Sn5Sb (Cm)

The starting structure is that of Sn (I4_1/amd), with 1/6 of the Sn replaced by Sb in one ordered arrangement.

Quantum ESPRESSO relaxed the cell in PBE, with SPMS 1.0 norm-conserving PBE pseudopotentials, cutoffs of 50 Ry for the orbitals and 200 Ry for the density, and Gaussian smearing of 0.1 eV. A copy was also relaxed with the machine-learned potential MACE-MPA-0.

Computing times, on virtual CPUs of a shared server
Method | k-points | One run
PBE (Quantum ESPRESSO) | 8×8×4 | 89 s on 8 CPUs
MACE-MPA-0 | n/a | under 1 s on 1 CPU
One run is the wall time to compute the 6-atom cell from scratch, at fixed geometry with those k-points, plus any analysis of its bands, orbitals and charges, which differs between methods.

The density of states is a broadened average over interpolated bands, and can be 20% or more from the value at the Fermi level itself.

The crystal is monoclinic, Cm (No. 8), with a = 6.734 Å, b = 6.044 Å, c = 8.723 Å, β = 104.0°. Its sites are Sn 2a (0.428, 0, 0.924), 2a (0.000, 0, 0.991), 2a (0.089, 0, 0.591), 2a (0.654, 0, 0.659), 2a (0.756, 0, 0.258); Sb 2a (0.324, 0, 0.326).

Property | Method and value
Formation energy (eV/atom) | PBE gives 0.034, MACE-MPA-0 gives 0.023
Volume per atom (Å³) | PBE gives 28.71, MACE-MPA-0 gives 28.47
Bulk modulus (GPa) | MACE-MPA-0 gives 47
Density of states at E_F (states/eV per atom) | PBE gives 0.52

It has no band gap in PBE, and the states at the Fermi level are mainly Sn p.

At 0 K, MACE-MPA-0 finds no imaginary vibration in a supercell of 48 atoms. In PBE it is unstable against its elements.